Relaxed structures: As2SeTe2

The crystal structure of As2SeTe2 was changed from C2/m to R3m or R-3m. The composition was held, and the atoms and the lattice relaxed within each structure's symmetry.

As2SeTe2 (C2/m), unstable to distortion according to a learned potential, relaxed in PBE+D3(BJ) (VASP):
{"group": "C2/m", "cell": {"a": 14.349, "b": 3.944, "c": 9.067, "beta": 95.76}, "sites": [["As", "4i", 0.0188, 0, 0.7726], ["As", "4i", 0.2377, 0, 0.1927], ["Se", "4i", 0.0675, 0.5, 0.3591], ["Te", "4i", 0.1328, 0.5, 0.9968], ["Te", "4i", 0.1697, 0, 0.6201]]}
